Ca7NiIr2O12 (R32)

The starting structure is Materials Project mp-1227125.

VASP relaxed the atoms and the lattice in PBE+U, with PBE PAW potentials (O, Ca_pv, Ni_pv, Ir), a 520 eV cutoff, Gaussian smearing of 0.05 eV, U = 6.2 eV on Ni d and 4×4×4 k-points along the computed cell's own vectors. r2SCAN was run once at that geometry, with no U, from the same starting spins. The spins are collinear and spin–orbit coupling is left out, so no moment has an orbital part. An atom's moment is the part within a sphere round it, so the atoms' moments needn't add up to the cell's. In a test, such moments on V to Ni lay typically 0.2 to 0.4 μB from measured ordered moments. In a test, a search of spin orders like the one below ended with antiparallel spins for three in four known antiferromagnets, and with parallel ones for seven in eight ferromagnets.

Computing times, on virtual CPUs of a shared Intel Xeon server
Method | k-points | Work | Runs | Total CPU time
PBE+U (VASP) | 4×4×4 | 1 cell of 22 atoms, relaxed | 7 | 7.1 h
r2SCAN (VASP) | 4×4×4 | 1 cell of 22 atoms, fixed geometry | 1 | 58 min
A total includes any relaxation, mostly from another method's geometry, and further runs for band edges, spin states, other properties or references, whose cells and meshes can differ.

In a metal, r2SCAN tends to overstate moments. The PBE+U formation energy is against the pure elements, each relaxed by the same method but with no U on Ni. It includes the fitted corrections of Wang et al. (2021) that the Materials Project uses: −0.687 eV for each O and −2.541 eV for each Ni. In a test on known compounds, such values lay typically 0.05 eV per atom from measured enthalpies, and over 0.18 in one case of ten. It doesn't show whether the crystal is stable against other compounds.

The crystal is trigonal, R32 (No. 155, hexagonal axes), with a = 9.328 Å, c = 11.145 Å. These and the sites are of the conventional cell, and the computed one has 22 atoms.

Element | Site | Position | Spin moment in PBE+U (μB) | Spin moment in r2SCAN (μB)
O | 18f | 0.0299, 0.1836, 0.1358 | −0.02 | 0.00
O | 18f | 0.1918, 0.1604, 0.3546 | −0.06 | −0.06
Ca | 9d | 0, 0.3557, 0 | 0.01 | 0.01
Ca | 9e | 0, 0.6363, 1/2 | 0.00 | 0.00
Ca | 3b | 0, 0, 1/2 | 0.00 | 0.00
Ni | 3a | 0, 0, 0 | 1.76 | 1.59
Ir | 6c | 0, 0, 0.2484 | −0.58 | −0.58

Property | Method and value
Net spin moment of the 22-atom cell | PBE+U gives 0.00 μB, r2SCAN gives 0.00 μB
Formation energy | PBE+U gives −2.546 eV/atom
Volume | PBE+U gives 12.73 Å³ per atom

In PBE+U the state given has antiparallel spins that cancel, and no gap or one of under 0.1 eV. Its spins started with sizes of 3 μB on Ni and 1 μB on Ir. The crystal was first relaxed from a start with parallel spins, and two other patterns of signs were then tried at that geometry. The lower lay 19 meV per atom of Ir or Ni below the first state, so it was relaxed in its turn and is the one given. The first had parallel spins, with a net moment of 4.00 μB for this cell. An order that wasn't tried may lie lower. The relaxation kept the symmetry of the atoms and their starting spins. Any distortions of under 0.02 Å were then averaged out.